Relaxed structures: ScZrN

In ScZrN, every Zr atom was replaced by Sn or Hf. Each began in the structure of ScZrN, and the atoms and the lattice relaxed within its symmetry.

ScZrN (P-6m2), relaxed in r2SCAN (VASP):
{"group": "P-6m2", "cell": {"a": 3.192, "c": 10.85}, "sites": [["N", "2i", "2/3", "1/3", 0.1304], ["Sc", "2g", 0, 0, 0.2381], ["Zr", "1c", "1/3", "2/3", 0], ["Zr", "1d", "1/3", "2/3", 0.5]]}

ScZrN (P-6m2), relaxed in PBEsol (VASP):
{"group": "P-6m2", "cell": {"a": 3.162, "c": 10.724}, "sites": [["N", "2i", "2/3", "1/3", 0.1305], ["Sc", "2g", 0, 0, 0.2387], ["Zr", "1c", "1/3", "2/3", 0], ["Zr", "1d", "1/3", "2/3", 0.5]]}

ScSnN (P-6m2), unstable to distortion according to a learned potential, relaxed in PBEsol (VASP):
{"group": "P-6m2", "cell": {"a": 3.321, "c": 10.642}, "sites": [["N", "2i", "2/3", "1/3", 0.1838], ["Sc", "2g", 0, 0, 0.2623], ["Sn", "1c", "1/3", "2/3", 0], ["Sn", "1d", "1/3", "2/3", 0.5]]}

ScHfN (P-6m2), relaxed in PBEsol (VASP):
{"group": "P-6m2", "cell": {"a": 3.137, "c": 10.591}, "sites": [["Hf", "1c", "1/3", "2/3", 0], ["Hf", "1d", "1/3", "2/3", 0.5], ["N", "2i", "2/3", "1/3", 0.1284], ["Sc", "2g", 0, 0, 0.2414]]}
